Relaxed structures: Ba3SrFe2Se9

Hydrostatic pressure was applied to Ba3SrFe2Se9. The atoms and the lattice relaxed at each pressure.

Ba3SrFe2Se9 (P3m1), spin-polarized, not the ground state, unstable to distortion according to a learned potential, relaxed in r2SCAN:
{"group": "P3m1", "cell": {"a": 6.83, "c": 10.986}, "sites": [["Ba", "1a", 0, 0, 0.9999], ["Ba", "1b", "1/3", "2/3", 0.2389], ["Ba", "1c", "2/3", "1/3", 0.7607], ["Fe", "1b", "1/3", "2/3", 0.84], ["Fe", "1c", "2/3", "1/3", 0.161], ["Se", "3d", 0.1635, 0.327, 0.7156], ["Se", "3d", 0.3267, 0.1633, 0.2843], ["Se", "3d", 0.5001, 0.0003, 0.9999], ["Sr", "1a", 0, 0, 0.5001]]}

Ba3SrFe2Se9 (P3m1), at 1.5 GPa, spin-polarized, not the ground state, relaxed in r2SCAN:
{"group": "P3m1", "cell": {"a": 6.766, "c": 10.782}, "sites": [["Ba", "1a", 0, 0, 0.9954], ["Ba", "1b", "1/3", "2/3", 0.2399], ["Ba", "1c", "2/3", "1/3", 0.7495], ["Fe", "1b", "1/3", "2/3", 0.8564], ["Fe", "1c", "2/3", "1/3", 0.1696], ["Se", "3d", 0.1672, 0.3343, 0.7122], ["Se", "3d", 0.3243, 0.1622, 0.2864], ["Se", "3d", 0.5035, 0.007, 0.997], ["Sr", "1a", 0, 0, 0.5025]]}

Ba3SrFe2Se9 (P3m1), at 1.5 GPa, spin-polarized, not the ground state, relaxed in PBEsol:
{"group": "P3m1", "cell": {"a": 6.572, "c": 10.755}, "sites": [["Ba", "1a", 0, 0, 0.9965], ["Ba", "1b", "1/3", "2/3", 0.2376], ["Ba", "1c", "2/3", "1/3", 0.7542], ["Fe", "1b", "1/3", "2/3", 0.8469], ["Fe", "1c", "2/3", "1/3", 0.1682], ["Se", "3d", 0.1643, 0.3285, 0.7172], ["Se", "3d", 0.3225, 0.1612, 0.2833], ["Se", "3d", 0.5026, 0.0052, 0.9977], ["Sr", "1a", 0, 0, 0.5019]]}

Ba3SrFe2Se9 (P3m1), at 1.5 GPa, spin-polarized, not the ground state, relaxed in HSE06:
{"group": "P3m1", "cell": {"a": 6.706, "c": 11.008}, "sites": [["Ba", "1a", 0, 0, 0.0024], ["Ba", "1b", "1/3", "2/3", 0.2443], ["Ba", "1c", "2/3", "1/3", 0.7622], ["Fe", "1b", "1/3", "2/3", 0.8351], ["Fe", "1c", "2/3", "1/3", 0.1486], ["Se", "3d", 0.0052, 0.5026, 0.0025], ["Se", "3d", 0.1618, 0.3235, 0.713], ["Se", "3d", 0.3287, 0.1644, 0.2873], ["Sr", "1a", 0, 0, 0.499]]}

Ba3SrFe2Se9 (P3m1), at 1.5 GPa, spin-polarized, not the ground state, relaxed in HSE12s:
{"group": "P3m1", "cell": {"a": 6.73, "c": 10.97}, "sites": [["Ba", "1a", 0, 0, 0.9966], ["Ba", "1b", "1/3", "2/3", 0.2451], ["Ba", "1c", "2/3", "1/3", 0.7593], ["Fe", "1b", "1/3", "2/3", 0.8399], ["Fe", "1c", "2/3", "1/3", 0.1478], ["Se", "3d", 0.004, 0.502, 0.002], ["Se", "3d", 0.1627, 0.3255, 0.7124], ["Se", "3d", 0.3303, 0.1652, 0.2893], ["Sr", "1a", 0, 0, 0.5]]}

Ba3SrFe2Se9 (P3m1), at 3 GPa, spin-polarized, not the ground state, relaxed in r2SCAN:
{"group": "P3m1", "cell": {"a": 6.716, "c": 10.595}, "sites": [["Ba", "1a", 0, 0, 0.9952], ["Ba", "1b", "1/3", "2/3", 0.2442], ["Ba", "1c", "2/3", "1/3", 0.7429], ["Fe", "1b", "1/3", "2/3", 0.8596], ["Fe", "1c", "2/3", "1/3", 0.1699], ["Se", "3d", 0.1687, 0.3373, 0.7101], ["Se", "3d", 0.3246, 0.1623, 0.2883], ["Se", "3d", 0.5044, 0.0089, 0.9966], ["Sr", "1a", 0, 0, 0.5033]]}

Ba3SrFe2Se9 (P3m1), at 3 GPa, spin-polarized, not the ground state, relaxed in PBEsol:
{"group": "P3m1", "cell": {"a": 6.589, "c": 10.273}, "sites": [["Ba", "1a", 0, 0, 0.9915], ["Ba", "1b", "1/3", "2/3", 0.2412], ["Ba", "1c", "2/3", "1/3", 0.7297], ["Fe", "1b", "1/3", "2/3", 0.8736], ["Fe", "1c", "2/3", "1/3", 0.1757], ["Se", "3d", 0.173, 0.346, 0.7142], ["Se", "3d", 0.3232, 0.1616, 0.2872], ["Se", "3d", 0.5097, 0.0194, 0.9922], ["Sr", "1a", 0, 0, 0.5076]]}

Ba3SrFe2Se9 (P3m1), at 3 GPa, spin-polarized, not the ground state, relaxed in HSE06:
{"group": "P3m1", "cell": {"a": 6.649, "c": 10.853}, "sites": [["Ba", "1a", 0, 0, 0.9982], ["Ba", "1b", "1/3", "2/3", 0.2419], ["Ba", "1c", "2/3", "1/3", 0.7521], ["Fe", "1b", "1/3", "2/3", 0.8511], ["Fe", "1c", "2/3", "1/3", 0.1631], ["Se", "3d", 0.1646, 0.3293, 0.7111], ["Se", "3d", 0.3244, 0.1622, 0.2886], ["Se", "3d", 0.5024, 0.0049, 0.9978], ["Sr", "1a", 0, 0, 0.501]]}

Ba3SrFe2Se9 (P3m1), at 6 GPa, spin-polarized, not the ground state, relaxed in r2SCAN (doubtful):
{"group": "P3m1", "cell": {"a": 7.046, "c": 8.698}, "sites": [["Ba", "1a", 0, 0, 0.9994], ["Ba", "1b", "1/3", "2/3", 0.3219], ["Ba", "1c", "2/3", "1/3", 0.6523], ["Fe", "1b", "1/3", "2/3", 0.8756], ["Fe", "1c", "2/3", "1/3", 0.1713], ["Se", "3d", 0.1872, 0.3744, 0.6932], ["Se", "3d", 0.3408, 0.1704, 0.309], ["Se", "3d", 0.5076, 0.0153, 0.9843], ["Sr", "1a", 0, 0, 0.52]]}

Ba3SrFe2Se9 (P3m1), at 6 GPa, spin-polarized, not the ground state, relaxed in PBEsol:
{"group": "P3m1", "cell": {"a": 6.847, "c": 8.586}, "sites": [["Ba", "1a", 0, 0, 0.9968], ["Ba", "1b", "1/3", "2/3", 0.312], ["Ba", "1c", "2/3", "1/3", 0.6402], ["Fe", "1b", "1/3", "2/3", 0.8925], ["Fe", "1c", "2/3", "1/3", 0.1761], ["Se", "3d", 0.1893, 0.3785, 0.7032], ["Se", "3d", 0.3377, 0.1688, 0.306], ["Se", "3d", 0.5179, 0.0357, 0.9761], ["Sr", "1a", 0, 0, 0.5263]]}

Ba3SrFe2Se9 (P3m1), at 6 GPa, spin-polarized, not the ground state, relaxed in HSE06 (doubtful):
{"group": "P3m1", "cell": {"a": 7.07, "c": 8.702}, "sites": [["Ba", "1a", 0, 0, 0.0058], ["Ba", "1b", "1/3", "2/3", 0.3202], ["Ba", "1c", "2/3", "1/3", 0.6488], ["Fe", "1b", "1/3", "2/3", 0.8754], ["Fe", "1c", "2/3", "1/3", 0.1698], ["Se", "3d", 0.1886, 0.3771, 0.6893], ["Se", "3d", 0.3409, 0.1705, 0.3124], ["Se", "3d", 0.5066, 0.0131, 0.9854], ["Sr", "1a", 0, 0, 0.5189]]}
